Relaxed structures: Ag2In3

Films of Ag2In3 with (0001) faces were cut to different thicknesses. Each has the bulk's composition, and bare surfaces. The in-plane lattice was held at the bulk's, and all atoms relaxed.

Ag2In3 (P-3m1), relaxed in r2SCAN (VASP):
{"group": "P-3m1", "cell": {"a": 4.733, "c": 5.909}, "sites": [["Ag", "2d", "1/3", "2/3", 0.1634], ["In", "1a", 0, 0, 0], ["In", "2d", "1/3", "2/3", 0.6475]]}

The (0001) surface of Ag2In3 (P-3m1), 5.8 Å film, relaxed in r2SCAN (VASP):
5
Lattice="4.7334 0 0 -2.3667 4.0993 0 0 0 17.149" pbc="T T F"
In 0 2.733 6.586
Ag 2.367 1.366 7.435
In 0 0 8.575
Ag 0 2.733 9.714
In 2.367 1.366 10.563

The (0001) surface of Ag2In3 (P-3m1), 5.8 Å film, relaxed in PBEsol (VASP):
5
Lattice="4.6933 0 0 -2.3466 4.0645 0 0 0 17.149" pbc="T T F"
In 0 2.71 6.589
Ag 2.347 1.355 7.457
In 0 0 8.575
Ag 0 2.71 9.692
In 2.347 1.355 10.56

The (0001) surface of Ag2In3 (P-3m1), 11.7 Å film, relaxed in r2SCAN (VASP):
10
Lattice="4.7334 0 0 -2.3667 4.0993 0 0 0 22.9972" pbc="T T F"
In 0 2.733 6.273
Ag 2.367 1.366 7.65
In 0 0 8.398
Ag 0 2.733 9.509
In 2.367 1.366 10.631
In 0 2.733 12.367
Ag 2.367 1.366 13.488
In 0 0 14.599
Ag 0 2.733 15.347
In 2.367 1.366 16.724

The (0001) surface of Ag2In3 (P-3m1), 11.7 Å film, relaxed in PBEsol (VASP):
10
Lattice="4.6933 0 0 -2.3466 4.0645 0 0 0 22.9972" pbc="T T F"
In 0 2.71 6.384
Ag 2.347 1.355 7.617
In 0 0 8.451
Ag 0 2.71 9.547
In 2.347 1.355 10.611
In 0 2.71 12.386
Ag 2.347 1.355 13.451
In 0 0 14.546
Ag 0 2.71 15.38
In 2.347 1.355 16.613

The (0001) surface of Ag2In3 (P-3m1), 17.5 Å film, relaxed in r2SCAN (VASP):
15
Lattice="4.7334 0 0 -2.3667 4.0993 0 0 0 28.8453" pbc="T T F"
In 0 2.733 6.315
Ag 2.367 1.366 7.811
In 0 0 8.124
Ag 0 2.733 9.463
In 2.367 1.366 10.684
In 0 2.733 12.278
Ag 2.367 1.366 13.543
In 0 0 14.423
Ag 0 2.733 15.302
In 2.367 1.366 16.567
In 0 2.733 18.161
Ag 2.367 1.366 19.383
In 0 0 20.722
Ag 0 2.733 21.034
In 2.367 1.366 22.53

The (0001) surface of Ag2In3 (P-3m1), 17.5 Å film, relaxed in PBEsol (VASP):
15
Lattice="4.6933 0 0 -2.3466 4.0645 0 0 0 28.8453" pbc="T T F"
In 0 2.71 6.427
Ag 2.347 1.355 7.748
In 0 0 8.347
Ag 0 2.71 9.534
In 2.347 1.355 10.679
In 0 2.71 12.319
Ag 2.347 1.355 13.543
In 0 0 14.423
Ag 0 2.71 15.302
In 2.347 1.355 16.526
In 0 2.71 18.166
Ag 2.347 1.355 19.312
In 0 0 20.499
Ag 0 2.71 21.097
In 2.347 1.355 22.418
